GdRhPdSi2 (P4/nmm)

The starting structure is that of LaPdRhGe2 (P4/nmm), with La replaced by Gd, and Ge replaced by Si.

Method
VASP relaxed the atoms and the lattice in PBE+U, with PBE PAW potentials (Si, Rh_pv, Pd, Gd), a 520 eV cutoff, Gaussian smearing of 0.1 eV, U = 6 eV on Gd f and 6×6×3 k-points along the computed cell's own vectors. The spins are collinear and spin–orbit coupling is left out, so no moment has an orbital part. An atom's moment is the part within a sphere round it, so the atoms' moments needn't add up to the cell's. In a test, a search of spin orders like the one below ended with antiparallel spins for three in four known antiferromagnets, and with parallel ones for seven in eight ferromagnets.

Computing times, on virtual CPUs of a shared Intel Xeon server
Method | k-points | Work | Runs | Total CPU time
PBE+U (VASP) | 6×6×3 | 1 cell of 10 atoms, relaxed | 7 | 12 h
A total includes any relaxation, mostly from another method's geometry, and further runs for band edges, spin states, other properties or references, whose cells and meshes can differ.

The PBE+U formation energy is against the pure elements, each relaxed by the same method, and has no fitted corrections. In a test on known compounds, such values lay typically 0.05 eV per atom from measured enthalpies, and over 0.18 in one case of ten. It doesn't show whether the crystal is stable against other compounds.

Structure
The crystal is tetragonal, P4/nmm (No. 129, origin choice 1), with a = 4.134 Å, c = 10.051 Å. These and the sites are of the conventional cell, and the computed one has 10 atoms.

Element | Site | Position | Spin moment in PBE+U (μB)
Si | 2b | 0, 0, 1/2 | −0.02
Si | 2c | 1/2, 0, 0.1253 | −0.01
Rh | 2a | 0, 0, 0 | −0.02
Pd | 2c | 1/2, 0, 0.3690 | −0.01
Gd | 2c | 0, 1/2, 0.2530 | 6.91

Results
Net spin moment of the 10-atom cell: PBE+U gives 14.31 μB
Formation energy: PBE+U gives −0.965 eV/atom
Volume: PBE+U gives 17.18 Å³ per atom

In PBE+U the state given has parallel spins, and no gap or one of under 0.1 eV. Its spins started with sizes of 7 μB on Gd. The crystal was first relaxed from a start with parallel spins, and two other patterns of signs were then tried at that geometry. The first state is the one given. The nearest other had antiparallel spins that cancel, and lay 2 meV per atom of Gd above it. So small a difference leaves the true order open. The relaxation kept the symmetry of the atoms and their starting spins. Any distortions of under 0.02 Å were then averaged out.